Relaxed structures: SnGe3O8

A uniaxial stress strained SnGe3O8 along [010]. Positive strain is tensile. Indices refer to the conventional cell of the ordered crystal (Immm). On the tetragonal axes of the simpler crystal in which Ge and Sn aren't told apart, [010] is of the type <110>. The atoms and the rest of the lattice relaxed, so that the only stress is the imposed one.

SnGe3O8 (Immm), -2.4% uniaxial strain along [010], relaxed in PBEsol (VASP):
{"group": "Immm", "cell": {"a": 6.01, "b": 6.192, "c": 6.424}, "sites": [["Ge", "2c", 0, 0, 0.5], ["Ge", "4e", 0.2472, 0.5, 0.5], ["O", "4i", 0, 0, 0.1898], ["O", "4j", 0, 0.5, 0.314], ["O", "8n", 0.2332, 0.1997, 0.5], ["Sn", "2d", 0, 0.5, 0]]}

SnGe3O8 (Immm), -1.2% uniaxial strain along [010], relaxed in PBEsol (VASP):
{"group": "Immm", "cell": {"a": 5.978, "b": 6.268, "c": 6.433}, "sites": [["Ge", "2c", 0, 0, 0.5], ["Ge", "4e", 0.2473, 0.5, 0.5], ["O", "4i", 0, 0, 0.1895], ["O", "4j", 0, 0.5, 0.3144], ["O", "8n", 0.2333, 0.1997, 0.5], ["Sn", "2d", 0, 0.5, 0]]}

SnGe3O8 (Immm), +1.2% uniaxial strain along [010], relaxed in PBEsol (VASP):
{"group": "Immm", "cell": {"a": 5.92, "b": 6.421, "c": 6.454}, "sites": [["Ge", "2c", 0, 0, 0.5], ["Ge", "4e", 0.2476, 0.5, 0.5], ["O", "4i", 0, 0, 0.1888], ["O", "4j", 0, 0.5, 0.3151], ["O", "8n", 0.2334, 0.1992, 0.5], ["Sn", "2d", 0, 0.5, 0]]}

SnGe3O8 (Immm), +2.4% uniaxial strain along [010], relaxed in PBEsol (VASP):
{"group": "Immm", "cell": {"a": 5.894, "b": 6.465, "c": 6.497}, "sites": [["Ge", "2d", 0, 0.5, 0], ["Ge", "4e", 0.2478, 0.5, 0.5], ["O", "4g", 0, 0.1883, 0], ["O", "4h", 0, 0.3155, 0.5], ["O", "8m", 0.2335, 0.5, 0.1987], ["Sn", "2c", 0, 0, 0.5]]}

SnGe3O8 (Immm), +2.4% uniaxial strain along [010], other dimensions held, relaxed in PBEsol (VASP):
{"group": "Immm", "cell": {"a": 5.948, "b": 6.443, "c": 6.497}, "sites": [["Ge", "2d", 0, 0.5, 0], ["Ge", "4e", 0.2477, 0.5, 0.5], ["O", "4g", 0, 0.1886, 0], ["O", "4h", 0, 0.3157, 0.5], ["O", "8m", 0.2337, 0.5, 0.1986], ["Sn", "2c", 0, 0, 0.5]]}
